Computed properties of PbGeAl2F10 (C2)

This crystal was modelled from SnGaF5 (C2/c) by replacing Sn by Pb, then replacing 50% of the Pb by Ge in an ordered pattern, then replacing Ga by Al.

We optimised the atoms and lattice with plane-wave PBEsol in GPAW, keeping the symmetry. We then ran the hybrid HSE06 (VASP), MGGAC (VASP) and the hybrid DSH (VASP) on the result.

Computing times, on virtual CPUs of a shared Intel Xeon server
Method | k-points | One run
PBEsol (GPAW) | 5×5×3 | 3.4 min on 2 CPUs
MGGAC (VASP) | 5×5×3 | not given
DSH (VASP) | 3×3×2 | not given
HSE06 (VASP) | 3×3×2 | not given
HSE06+BSE (VASP) | 4×4×3 | not given
One run is the wall time to compute the 14-atom cell from scratch, at fixed geometry with those k-points, plus any analysis of its bands, orbitals and charges, which differs between methods. One run of DSH (VASP) leaves out the run for its permittivity. The time of a method with +BSE in its name includes its semilocal bands and screening, but not the run whose gap it borrows.

Spin-orbit coupling is left out of the properties listed below, though the crystal holds Pb. MGGAC is a meta-GGA whose exchange comes from a model hole and depends on the kinetic energy density alone. DSH is the doubly screened hybrid on PBE, with full exact exchange at short range, a share 1/ε∞ at long range, and a range that follows from the valence electrons' density. By the cell's electronic permittivity in PBEsol, 1/ε∞ is 39.2%.

The crystal is monoclinic, C2 (No. 5), with a = 8.229 Å, b = 6.712 Å, c = 7.312 Å, β = 109.1°. Its sites are F 2a (0, 0.057, 0), 2b (0, 0.941, 1/2), 4c (0.040, 0.264, 0.307), 4c (0.450, 0.231, 0.171), 4c (0.268, 0.543, 0.174), 4c (0.284, 0.438, 0.679); Al 4c (0.005, 0.005, 0.755); Ge 2a (0, 0.518, 0); Pb 2b (0, 0.523, 1/2). Al has 6 F at 1.77 to 1.92 Å; Ge has 4 F at 2.03 to 2.16 Å; Pb has 7 F at 2.33 to 2.81 Å.

Band gap (eV): PBEsol gives 4.77, HSE06 gives 6.19, MGGAC gives 5.34, DSH gives 8.28
Formation energy (eV/atom): PBEsol gives −2.908
Volume per atom (Å³): PBEsol gives 13.63
Harmonic-mean electron mass (m_e): PBEsol gives 1.647, MGGAC gives 1.627

In PBEsol the gap is nearly direct; the valence edge is mainly F p and Ge s; the conduction edge is mainly F p, Pb p and Ge p. r2SCAN in the program VASP has no result, as it relaxes the parent to another structure. r2SCAN in the program GPAW has no result, as it relaxes the parent to another structure. Excitons were added by the Bethe-Salpeter equation (HSE06+BSE, in VASP), on PBEsol bands moved rigidly to the gap of HSE06. In tests, such excitons' binding energies lay up to 35% above those of published calculations. The ions are held still. In a polar crystal their screening weakens the real binding, at times severalfold if it is well under 1 eV. The equation's k-mesh and limited bands can put its refractive index 5% off, or 10% near the absorption edge. HSE06's gap is often 1 to 3 eV too narrow in a wide-gap crystal, and about 1 eV in a thin film, which puts the excitons too low by as much, and an index up to 15% too high. In HSE06+BSE, the lowest direct exciton's binding energy is 1.69 eV, the lowest bright exciton's energy is 4.53 eV and the mean refractive index at 589 nm is 1.72. The binding energy counts from the smallest direct gap, and that exciton is bright.